Relaxed structures: GaSe

Biaxial strain was applied to GaSe in the (0001) plane. Positive strain is tensile. The atoms and the rest of the lattice relaxed, so that the only stress is the imposed one.

GaSe (R3m), -0.75% biaxial strain in the (0001) plane, relaxed in PBE+D3(BJ) (GPAW):
{"group": "R3m", "cell": {"a": 3.751, "c": 23.915}, "sites": [["Ga", "3a", 0, 0, 0.0514], ["Ga", "3a", 0, 0, 0.949], ["Se", "3a", 0, 0, 0.5655], ["Se", "3a", 0, 0, 0.7681]]}

GaSe (R3m), +0.75% biaxial strain in the (0001) plane, relaxed in PBE+D3(BJ) (GPAW):
{"group": "R3m", "cell": {"a": 3.808, "c": 23.679}, "sites": [["Ga", "3a", 0, 0, 0.052], ["Ga", "3a", 0, 0, 0.9484], ["Se", "3a", 0, 0, 0.5656], ["Se", "3a", 0, 0, 0.768]]}

GaSe (R3m), +1.5% biaxial strain in the (0001) plane, other dimensions held, relaxed in PBE+D3(BJ) (GPAW):
{"group": "R3m", "cell": {"a": 3.836, "c": 23.799}, "sites": [["Ga", "3a", 0, 0, 0.0514], ["Ga", "3a", 0, 0, 0.9482], ["Se", "3a", 0, 0, 0.2329], ["Se", "3a", 0, 0, 0.4335]]}
